Relaxed structures: NbCo2

In NbCo2, a fraction x of the Nb atoms was replaced by W. Every composition used one cell of 24 atoms with 8 of these sites, and the atoms and the lattice relaxed.

Nb7WCo16 (P-43m), relaxed in PBEsol:
{"group": "P-43m", "cell": {"a": 6.633}, "sites": [["Co", "4e", 0.3755, 0.3755, 0.6245], ["Co", "12i", 0.1244, 0.1244, 0.627], ["Nb", "3c", 0, 0.5, 0.5], ["Nb", "4e", 0.2463, 0.2463, 0.2463], ["W", "1a", 0, 0, 0]]}

Nb7WCo16 (P-43m), relaxed in HSE06:
{"group": "P-43m", "cell": {"a": 6.639}, "sites": [["Co", "4e", 0.3757, 0.3757, 0.6243], ["Co", "12i", 0.1248, 0.1248, 0.6266], ["Nb", "3c", 0, 0.5, 0.5], ["Nb", "4e", 0.2437, 0.2437, 0.2437], ["W", "1a", 0, 0, 0]]}

NbWCo4 (F-43m), spin-polarized, relaxed in HSE06:
{"group": "F-43m", "cell": {"a": 6.767}, "sites": [["Co", "16e", 0.125, 0.125, 0.875], ["Nb", "4c", 0.25, 0.25, 0.25], ["W", "4b", 0, 0, 0.5]]}

NbW3Co8 (P-4m2), spin-polarized, relaxed in PBEsol:
{"group": "P-4m2", "cell": {"a": 4.642, "c": 6.568}, "sites": [["Co", "4j", 0, 0.2515, 0.8756], ["Co", "4k", 0.2526, 0.5, 0.6255], ["Nb", "1d", 0, 0, 0.5], ["W", "1b", 0.5, 0.5, 0], ["W", "2g", 0, 0.5, 0.2384]]}

NbW3Co8 (P-4m2), spin-polarized, relaxed in HSE06:
{"group": "P-4m2", "cell": {"a": 4.871, "c": 6.537}, "sites": [["Co", "4j", 0, 0.2525, 0.8781], ["Co", "4k", 0.2535, 0.5, 0.6291], ["Nb", "1d", 0, 0, 0.5], ["W", "1b", 0.5, 0.5, 0], ["W", "2g", 0, 0.5, 0.2464]]}

WCo2 (Fd-3m), spin-polarized, relaxed in HSE06:
{"group": "Fd-3m", "origin": 2, "cell": {"a": 6.702}, "sites": [["Co", "16d", 0, 0, 0.5], ["W", "8a", 0.125, 0.125, 0.125]]}
